Monoclinic MgAg2SnSe4 from first principles

The starting structure is that of AgAsSe2 (R-3m), with As replaced by equal parts of Mg and Sn in one ordered arrangement.

Method
VASP relaxed the cell in PBE, with PBE PAW potentials (Mg, Se, Ag, Sn_d), a 500 eV cutoff, Gaussian smearing of 0.1 eV. A copy was also relaxed with the machine-learned potential PET-OMAD-S.

Computing times, on virtual CPUs of a shared server
Method | k-points | One run
PBE (VASP) | 10×10×6 | not given
MS2 (GPAW) | 10×10×6 | 13 min on 8 CPUs
PET-OMAD-S | n/a | under 1 s on 1 CPU
One run is the wall time to compute the 8-atom cell from scratch, at fixed geometry with those k-points, plus any analysis of its bands, orbitals and charges, which differs between methods.

The density of states is a broadened average over interpolated bands, and can be 20% or more from the value at the Fermi level itself.

Structure
data_MgAg2SnSe4
_symmetry_space_group_name_H-M 'C2/m'
_symmetry_Int_Tables_number 12
_cell_length_a 13.25
_cell_length_b 3.958
_cell_length_c 6.921
_cell_angle_alpha 90
_cell_angle_beta 97.27
_cell_angle_gamma 90
loop_
_atom_site_label
_atom_site_fract_x
_atom_site_fract_y
_atom_site_fract_z
Mg1 0 0 0
Se1 0.1219 0 0.3501
Se2 0.3811 0 0.1396
Ag1 0.7508 0 0.2386
Sn1 0 0.5 0.5

Properties
Formation energy (eV/atom): PBE gives −0.438, PET-OMAD-S gives −0.449
Volume per atom (Å³): PBE gives 22.50, PET-OMAD-S gives 21.15
Bulk modulus (GPa): PET-OMAD-S gives 68
Density of states at E_F (states/eV per atom): PBE gives 0.34

It has no band gap in PBE, and the states at the Fermi level are mainly Se p and Ag d.

Stability
At 0 K, PET-OMAD-S finds no imaginary vibration in a supercell of 64 atoms.